Relaxed structures: ScGeBiTe4

In ScGeBiTe4, one Sc atom in 4 was replaced by Ti, Ga or Sb. All runs used one cell of 28 atoms, in which the atoms and the lattice relaxed.

Ti substituting for Sc in ScGeBiTe4 (R3m), 1 in 4, spin-polarized, relaxed in r2SCAN+rVV10 (VASP):
{"group": "R3m", "cell": {"a": 8.447, "c": 41.253}, "sites": [["Bi", "3a", 0, 0, 0.4247], ["Bi", "9b", 0.1668, 0.3336, 0.7583], ["Ge", "3a", 0, 0, 0.9986], ["Ge", "9b", 0.1673, 0.3345, 0.3321], ["Sc", "9b", 0.0006, 0.5003, 0.5772], ["Te", "3a", 0, 0, 0.1345], ["Te", "3a", 0, 0, 0.2874], ["Te", "3a", 0, 0, 0.7041], ["Te", "3a", 0, 0, 0.8735], ["Te", "9b", 0.0007, 0.5003, 0.1342], ["Te", "9b", 0.001, 0.5005, 0.7035], ["Te", "9b", 0.0068, 0.5034, 0.2868], ["Te", "9b", 0.1708, 0.3416, 0.2078], ["Ti", "3a", 0, 0, 0.5774]]}

Ti substituting for Sc in ScGeBiTe4 (R3m), 1 in 4, spin-polarized, relaxed in rev-vdW-DF2 (VASP):
{"group": "R3m", "cell": {"a": 8.44, "c": 41.081}, "sites": [["Bi", "3a", 0, 0, 0.9259], ["Bi", "9b", 0.1668, 0.3336, 0.2597], ["Ge", "3a", 0, 0, 0.498], ["Ge", "9b", 0.1669, 0.3339, 0.8321], ["Sc", "9b", 0.0011, 0.5006, 0.0764], ["Te", "3a", 0, 0, 0.2046], ["Te", "3a", 0, 0, 0.372], ["Te", "3a", 0, 0, 0.6366], ["Te", "3a", 0, 0, 0.7862], ["Te", "9b", 0.0009, 0.5005, 0.6363], ["Te", "9b", 0.0017, 0.5008, 0.2039], ["Te", "9b", 0.0083, 0.5041, 0.7855], ["Te", "9b", 0.1716, 0.3432, 0.7063], ["Ti", "3a", 0, 0, 0.0765]]}

Ga substituting for Sc in ScGeBiTe4 (R3m), 1 in 4, relaxed in r2SCAN+rVV10 (VASP):
{"group": "R3m", "cell": {"a": 8.5, "c": 41.975}, "sites": [["Bi", "3a", 0, 0, 0.4203], ["Bi", "9b", 0.0013, 0.5006, 0.4253], ["Ga", "3a", 0, 0, 0.5502], ["Ge", "3a", 0, 0, 0.9902], ["Ge", "9b", 0.0075, 0.5037, 0.0024], ["Sc", "9b", 0.0145, 0.5072, 0.5818], ["Te", "3a", 0, 0, 0.1335], ["Te", "3a", 0, 0, 0.2889], ["Te", "3a", 0, 0, 0.705], ["Te", "3a", 0, 0, 0.8762], ["Te", "9b", 0.001, 0.5005, 0.7053], ["Te", "9b", 0.0039, 0.5019, 0.1324], ["Te", "9b", 0.0142, 0.5071, 0.8754], ["Te", "9b", 0.1685, 0.3369, 0.6227]]}

Ga substituting for Sc in ScGeBiTe4 (R3m), 1 in 4, relaxed in rev-vdW-DF2 (VASP):
{"group": "R3m", "cell": {"a": 8.511, "c": 41.434}, "sites": [["Bi", "3a", 0, 0, 0.0782], ["Bi", "9b", 0.1671, 0.3342, 0.4068], ["Ga", "3a", 0, 0, 0.9479], ["Ge", "3a", 0, 0, 0.51], ["Ge", "9b", 0.1701, 0.3403, 0.8316], ["Sc", "9b", 0.1738, 0.3475, 0.2527], ["Te", "3a", 0, 0, 0.2119], ["Te", "3a", 0, 0, 0.3638], ["Te", "3a", 0, 0, 0.6256], ["Te", "3a", 0, 0, 0.7943], ["Te", "9b", 0.1672, 0.3344, 0.5456], ["Te", "9b", 0.1684, 0.3368, 0.1279], ["Te", "9b", 0.169, 0.338, 0.6986], ["Te", "9b", 0.1764, 0.3527, 0.9597]]}

Sb substituting for Sc in ScGeBiTe4 (R3m), 1 in 4, relaxed in r2SCAN+rVV10 (VASP):
{"group": "R3m", "cell": {"a": 8.522, "c": 41.727}, "sites": [["Bi", "3a", 0, 0, 0.9212], ["Bi", "9b", 0.0016, 0.5008, 0.9245], ["Ge", "3a", 0, 0, 0.492], ["Ge", "9b", 0.0061, 0.503, 0.5012], ["Sb", "3a", 0, 0, 0.0717], ["Sc", "9b", 0.0068, 0.5034, 0.0797], ["Te", "3a", 0, 0, 0.2043], ["Te", "3a", 0, 0, 0.3754], ["Te", "3a", 0, 0, 0.6327], ["Te", "3a", 0, 0, 0.7885], ["Te", "9b", 0.0012, 0.5006, 0.2045], ["Te", "9b", 0.003, 0.5015, 0.6323], ["Te", "9b", 0.0144, 0.5072, 0.3734], ["Te", "9b", 0.1705, 0.341, 0.1224]]}

Sb substituting for Sc in ScGeBiTe4 (R3m), 1 in 4, relaxed in rev-vdW-DF2 (VASP):
{"group": "R3m", "cell": {"a": 8.537, "c": 41.328}, "sites": [["Bi", "3a", 0, 0, 0.9232], ["Bi", "9b", 0.0013, 0.5007, 0.9255], ["Ge", "3a", 0, 0, 0.4938], ["Ge", "9b", 0.0044, 0.5022, 0.5004], ["Sb", "3a", 0, 0, 0.0712], ["Sc", "9b", 0.0065, 0.5032, 0.0786], ["Te", "3a", 0, 0, 0.2047], ["Te", "3a", 0, 0, 0.3739], ["Te", "3a", 0, 0, 0.6347], ["Te", "3a", 0, 0, 0.7874], ["Te", "9b", 0.0024, 0.5012, 0.2049], ["Te", "9b", 0.0027, 0.5014, 0.6345], ["Te", "9b", 0.0174, 0.5087, 0.3719], ["Te", "9b", 0.1702, 0.3404, 0.1213]]}
